Relaxed structures: Al2CTe

One point defect at a time was put into Al2CTe: Al-on-Te antisite; H interstitial; O interstitial. The perfect cell has 64 atoms. Its lattice was held, and the atoms relaxed.

A neutral Al-on-Te antisite in Al2CTe (R3m), 64-atom cell, spin-polarized, relaxed in PBEsol:
{"group": "R3m", "cell": {"a": 14.503, "c": 19.981}, "sites": [["Al", "3a", 0, 0, 0.1487], ["Al", "3a", 0, 0, 0.2788], ["Al", "3a", 0, 0, 0.7203], ["Al", "9b", 0.0002, 0.5001, 0.7193], ["Al", "9b", 0.0831, 0.1663, 0.3894], ["Al", "9b", 0.0843, 0.1687, 0.938], ["Al", "9b", 0.1434, 0.0717, 0.0463], ["Al", "9b", 0.1672, 0.3343, 0.6097], ["Al", "9b", 0.1673, 0.0837, 0.6112], ["Al", "18c", 0.0007, 0.2496, 0.2775], ["Al", "18c", 0.0026, 0.2543, 0.7207], ["C", "3a", 0, 0, 0.6238], ["C", "9b", 0.0842, 0.1683, 0.293], ["C", "9b", 0.1659, 0.083, 0.9511], ["C", "9b", 0.1671, 0.3343, 0.9559], ["C", "18c", 0.0003, 0.2511, 0.6241], ["Te", "9b", 0.0842, 0.1685, 0.7958], ["Te", "9b", 0.167, 0.334, 0.4645], ["Te", "9b", 0.1695, 0.0848, 0.4652], ["Te", "18c", 0.0962, 0.4286, 0.796]]}

A neutral H interstitial in Al2CTe (R3m), 64-atom cell, relaxed in PBEsol:
65
Lattice="0 8.373 -6.6603 7.2513 4.1865 6.6603 7.2513 -4.1865 -6.6603" pbc="T T T"
Te 7.257 4.238 -10.925
Al 7.268 0.038 -9.398
Al 5.452 3.183 -9.398
Al 9.071 3.176 -9.415
Al 3.6 6.291 -9.407
Al 7.265 6.323 -9.385
Al 10.874 6.333 -9.423
C 7.267 0.04 -7.46
C 5.453 3.182 -7.46
C 9.078 3.18 -7.479
C 3.554 6.194 -7.466
C 10.884 6.317 -7.488
C 7.273 6.34 -7.45
Al 7.268 2.135 -7.189
Al 5.459 5.259 -7.162
Al 9.078 5.269 -7.199
Al 2.962 8.022 -7.014
Te 9.06 -1 -4.278
Te 10.899 2.154 -4.302
Te 1.832 5.261 -4.265
Te 5.449 5.255 -4.278
Te 9.1 5.271 -4.302
Te 12.723 5.285 -4.276
Te 3.639 8.413 -4.31
Te 7.269 8.406 -4.268
Te 10.893 8.403 -4.279
Te 5.432 -1.003 -4.208
Te 3.632 2.114 -4.208
Te 7.256 2.128 -4.242
Al 9.117 1.103 -2.766
Al 12.689 1.101 -2.758
Al 10.913 4.24 -2.757
Al 7.299 4.253 -2.766
Al 5.455 7.345 -2.763
Al 9.083 7.347 -2.758
Al 1.782 1.068 -2.746
Al 5.462 1.093 -2.696
Al 3.642 4.225 -2.725
Al 7.247 10.496 -2.745
C 1.675 1.075 -0.806
C 9.163 1.111 -0.834
C 12.672 1.1 -0.821
C 5.782 1.277 -0.788
C 3.66 4.223 -0.789
C 10.913 4.24 -0.819
C 7.328 4.288 -0.834
C 9.073 7.332 -0.821
C 5.447 7.362 -0.828
C 7.242 10.493 -0.804
Al 10.907 0.043 -0.552
Al 7.276 6.332 -0.552
Al 7.432 0.062 -0.514
Al 1.817 3.193 -0.502
Al 9.118 3.203 -0.548
Al 12.705 3.187 -0.532
Al 5.555 3.314 -0.514
Al 3.636 6.323 -0.539
Al 10.898 6.317 -0.532
Al 5.426 9.445 -0.55
Al 8.997 9.358 -0.525
H 4.957 0.801 -0.194
Te 5.447 3.187 2.392
Te 9.061 3.17 2.385
Te 7.258 6.327 2.382
Al 7.137 4.208 6.135

A neutral O interstitial in Al2CTe (R3m), 64-atom cell, relaxed in PBEsol:
65
Lattice="0 8.373 -6.6603 7.2513 4.1865 6.6603 7.2513 -4.1865 -6.6603" pbc="T T T"
Te 7.244 4.173 -10.928
Al 7.283 0.044 -9.42
Al 5.43 3.145 -9.382
Al 9.042 3.09 -9.42
Al 3.648 6.29 -9.379
Al 7.24 6.259 -9.392
Al 10.905 6.263 -9.405
C 7.166 0.033 -7.488
C 8.993 3.197 -7.488
C 7.268 6.238 -7.459
C 10.899 6.263 -7.472
C 5.42 3.151 -7.449
C 3.642 6.279 -7.448
Al 7.211 2.117 -7.183
Al 5.442 5.228 -7.167
Al 9.057 5.235 -7.217
Te 1.832 5.222 -4.366
Te 5.446 -1.07 -4.304
Te 9.088 5.238 -4.304
Te 12.698 5.246 -4.268
Te 9.066 -1.069 -4.237
Te 3.664 2.093 -4.178
Te 7.281 2.076 -4.238
Te 10.897 2.103 -4.237
Te 5.458 5.2 -4.178
Te 3.642 8.341 -4.234
Te 7.253 8.356 -4.234
Te 10.871 8.376 -4.239
Al 7.236 10.475 -2.752
Al 1.841 1.05 -2.691
Al 5.494 0.974 -2.717
Al 9.104 1.024 -2.716
Al 12.718 1.031 -2.745
Al 3.603 4.199 -2.687
Al 7.342 4.175 -2.717
Al 10.889 4.206 -2.731
Al 5.45 7.301 -2.691
Al 9.067 7.302 -2.719
O 4.477 3.695 -1.105
C 5.579 0.896 -0.786
C 9.126 1.011 -0.783
C 12.715 1.036 -0.812
C 1.831 1.058 -0.76
C 7.452 4.14 -0.786
C 10.921 4.193 -0.799
C 3.187 4.44 -0.79
C 5.437 7.305 -0.76
C 9.072 7.313 -0.787
C 7.25 10.467 -0.821
Al 12.684 3.145 -0.556
Al 7.345 -0.099 -0.511
Al 3.671 -0.014 -0.486
Al 10.922 -0.026 -0.53
Al 5.916 2.864 -0.474
Al 9.197 3.108 -0.511
Al 1.63 3.157 -0.502
Al 7.286 6.248 -0.486
Al 10.883 6.279 -0.507
Al 3.519 6.429 -0.502
Al 5.456 9.408 -0.519
Al 9.062 9.421 -0.524
Te 5.434 3.142 2.327
Te 9.08 3.147 2.426
Te 7.287 6.282 2.427
Al 7.27 4.177 6.142
